Relaxed structures: ScSnIO6

Biaxial strain was applied to ScSnIO6 in the (0001) plane. Positive strain is tensile. Indices refer to the conventional cell of the ordered crystal (P312). The atoms and the rest of the lattice relaxed, so that the only stress is the imposed one.

ScSnIO6 (P312), relaxed in r2SCAN:
{"group": "P312", "cell": {"a": 5.36, "c": 5.137}, "sites": [["I", "1f", "2/3", "1/3", 0.5], ["O", "6l", 0.3886, 0.0303, 0.7083], ["Sc", "1d", "1/3", "2/3", 0.5], ["Sn", "1a", 0, 0, 0]]}

ScSnIO6 (P312), -1.2% biaxial strain in the (0001) plane, relaxed in r2SCAN:
{"group": "P312", "cell": {"a": 5.296, "c": 5.208}, "sites": [["I", "1f", "2/3", "1/3", 0.5], ["O", "6l", 0.3863, 0.0296, 0.707], ["Sc", "1d", "1/3", "2/3", 0.5], ["Sn", "1a", 0, 0, 0]]}

ScSnIO6 (P312), -1.2% biaxial strain in the (0001) plane, relaxed in PBEsol:
{"group": "P312", "cell": {"a": 5.29, "c": 5.166}, "sites": [["I", "1f", "2/3", "1/3", 0.5], ["O", "6l", 0.3842, 0.0268, 0.7103], ["Sc", "1d", "1/3", "2/3", 0.5], ["Sn", "1a", 0, 0, 0]]}

ScSnIO6 (P312), +1.2% biaxial strain in the (0001) plane, relaxed in r2SCAN:
{"group": "P312", "cell": {"a": 5.424, "c": 5.068}, "sites": [["I", "1f", "2/3", "1/3", 0.5], ["O", "6l", 0.3907, 0.0311, 0.7095], ["Sc", "1d", "1/3", "2/3", 0.5], ["Sn", "1a", 0, 0, 0]]}

ScSnIO6 (P312), +1.2% biaxial strain in the (0001) plane, relaxed in PBEsol:
{"group": "P312", "cell": {"a": 5.419, "c": 5.027}, "sites": [["I", "1f", "2/3", "1/3", 0.5], ["O", "6l", 0.3882, 0.0283, 0.7125], ["Sc", "1d", "1/3", "2/3", 0.5], ["Sn", "1a", 0, 0, 0]]}

ScSnIO6 (P312), +2.4% biaxial strain in the (0001) plane, relaxed in r2SCAN:
{"group": "P312", "cell": {"a": 5.488, "c": 5.001}, "sites": [["I", "1f", "2/3", "1/3", 0.5], ["O", "6l", 0.3923, 0.0319, 0.7107], ["Sc", "1d", "1/3", "2/3", 0.5], ["Sn", "1a", 0, 0, 0]]}

ScSnIO6 (P312), +2.4% biaxial strain in the (0001) plane, relaxed in PBEsol:
{"group": "P312", "cell": {"a": 5.483, "c": 4.961}, "sites": [["I", "1f", "2/3", "1/3", 0.5], ["O", "6l", 0.3897, 0.029, 0.7135], ["Sc", "1d", "1/3", "2/3", 0.5], ["Sn", "1a", 0, 0, 0]]}

ScSnIO6 (P312), +2.4% biaxial strain in the (0001) plane, other dimensions held, relaxed in r2SCAN:
{"group": "P312", "cell": {"a": 5.488, "c": 5.137}, "sites": [["I", "1f", "2/3", "1/3", 0.5], ["O", "6l", 0.3924, 0.0322, 0.706], ["Sc", "1d", "1/3", "2/3", 0.5], ["Sn", "1a", 0, 0, 0]]}

ScSnIO6 (P312), +2.4% biaxial strain in the (0001) plane, other dimensions held, relaxed in PBEsol:
{"group": "P312", "cell": {"a": 5.483, "c": 5.096}, "sites": [["I", "1f", "2/3", "1/3", 0.5], ["O", "6l", 0.3901, 0.0294, 0.7087], ["Sc", "1d", "1/3", "2/3", 0.5], ["Sn", "1a", 0, 0, 0]]}
